Au2AgIn (P-6m2)

This crystal was modelled from Au2AgSn (P-6m2; itself made from AuSn by substitution) by replacing Sn by In.

We optimised the atoms and lattice with plane-wave PBEsol in VASP, keeping the symmetry. For comparison we relaxed it with the machine-learned potential PET-OMat-S.

Computing times, on virtual CPUs of a shared server
Method | k-points | One run
PBEsol (VASP) | 10×10×7 | 48 s on 1 CPU
r2SCAN (VASP) | 10×10×7 | 3 min on 1 CPU
PET-OMat-S | n/a | under 1 s on 1 CPU
One run is the wall time to compute the 4-atom cell from scratch, at fixed geometry with those k-points, plus any analysis of its bands, orbitals and charges, which differs between methods.

The density of states is a broadened average over interpolated bands, and can be 20% or more from the value at the Fermi level itself. The Fermi velocity is from interpolated bands, which at times puts it 10 to 20% too low.

The crystal is hexagonal (P-6m2). Its primitive cell in POSCAR format:
Au2AgIn
1.0
4.2413 0 0
-2.1207 3.6731 0
0 0 5.4106
Ag In Au
1 1 2
Direct
0.6667 0.3333 0.5
0.3333 0.6667 0
0 0 0.2521
0 0 0.7479

Property | PBEsol | PET-OMat-S
Formation energy (eV/atom) | −0.029 | −0.084
Volume per atom (Å³) | 21.07 | 22.61
Bulk modulus (GPa) | n/a | 68
Density of states at E_F (states/eV per atom) | 0.29 | n/a
Mean Fermi velocity (10⁵ m/s) | 10.4 | n/a

It has no band gap in PBEsol.

At 0 K, PET-OMat-S finds no imaginary vibration in a supercell of 32 atoms.